Relaxed structures: RhAl2

In RhAl2, one Al atom in 16 was replaced by Si or Ni. All runs used one cell of 24 atoms, in which the atoms and the lattice relaxed.

RhAl2 (Fm-3m), relaxed in AM05 (VASP):
{"group": "Fm-3m", "cell": {"a": 5.818}, "sites": [["Al", "8c", 0.25, 0.25, 0.25], ["Rh", "4a", 0, 0, 0]]}

Si substituting for Al in RhAl2 (Fm-3m), 1 in 16, relaxed in r2SCAN (VASP):
{"group": "F-43m", "cell": {"a": 11.624}, "sites": [["Al", "4b", 0, 0, 0.5], ["Al", "4c", 0.25, 0.25, 0.25], ["Al", "4d", 0.25, 0.25, 0.75], ["Al", "24f", 0, 0, 0.2526], ["Al", "24g", 0.0048, 0.25, 0.25], ["Rh", "16e", 0.1205, 0.1205, 0.1205], ["Rh", "16e", 0.1263, 0.1263, 0.6263], ["Si", "4a", 0, 0, 0]]}

Si substituting for Al in RhAl2 (Fm-3m), 1 in 16, relaxed in PBEsol (Quantum ESPRESSO):
{"group": "F-43m", "cell": {"a": 11.606}, "sites": [["Al", "4b", 0, 0, 0.5], ["Al", "4c", 0.25, 0.25, 0.25], ["Al", "4d", 0.25, 0.25, 0.75], ["Al", "24f", 0, 0, 0.2522], ["Al", "24g", 0.0041, 0.25, 0.25], ["Rh", "16e", 0.1206, 0.1206, 0.1206], ["Rh", "16e", 0.1261, 0.1261, 0.6261], ["Si", "4a", 0, 0, 0]]}

Si substituting for Al in RhAl2 (Fm-3m), 1 in 16, relaxed in AM05 (VASP):
{"group": "F-43m", "cell": {"a": 11.607}, "sites": [["Al", "4b", 0, 0, 0.5], ["Al", "4c", 0.25, 0.25, 0.25], ["Al", "4d", 0.25, 0.25, 0.75], ["Al", "24f", 0, 0, 0.2523], ["Al", "24g", 0.0043, 0.25, 0.25], ["Rh", "16e", 0.1205, 0.1205, 0.1205], ["Rh", "16e", 0.1261, 0.1261, 0.6261], ["Si", "4a", 0, 0, 0]]}

Ni substituting for Al in RhAl2 (Fm-3m), 1 in 16, relaxed in r2SCAN (VASP):
{"group": "F-43m", "cell": {"a": 11.609}, "sites": [["Al", "4b", 0, 0, 0.5], ["Al", "4c", 0.25, 0.25, 0.25], ["Al", "4d", 0.25, 0.25, 0.75], ["Al", "24f", 0, 0, 0.2486], ["Al", "24g", 0.0042, 0.25, 0.25], ["Ni", "4a", 0, 0, 0], ["Rh", "16e", 0.1225, 0.1225, 0.1225], ["Rh", "16e", 0.1252, 0.1252, 0.6252]]}

Ni substituting for Al in RhAl2 (Fm-3m), 1 in 16, relaxed in PBEsol (Quantum ESPRESSO):
{"group": "F-43m", "cell": {"a": 11.593}, "sites": [["Al", "4b", 0, 0, 0.5], ["Al", "4c", 0.25, 0.25, 0.25], ["Al", "4d", 0.25, 0.25, 0.75], ["Al", "24f", 0, 0, 0.2476], ["Al", "24g", 0.0036, 0.25, 0.25], ["Ni", "4a", 0, 0, 0], ["Rh", "16e", 0.1229, 0.1229, 0.1229], ["Rh", "16e", 0.125, 0.125, 0.625]]}

Ni substituting for Al in RhAl2 (Fm-3m), 1 in 16, relaxed in AM05 (VASP):
{"group": "F-43m", "cell": {"a": 11.591}, "sites": [["Al", "4b", 0, 0, 0.5], ["Al", "4c", 0.25, 0.25, 0.25], ["Al", "4d", 0.25, 0.25, 0.75], ["Al", "24f", 0, 0, 0.2479], ["Al", "24g", 0.0038, 0.25, 0.25], ["Ni", "4a", 0, 0, 0], ["Rh", "16e", 0.1227, 0.1227, 0.1227], ["Rh", "16e", 0.1251, 0.1251, 0.6251]]}
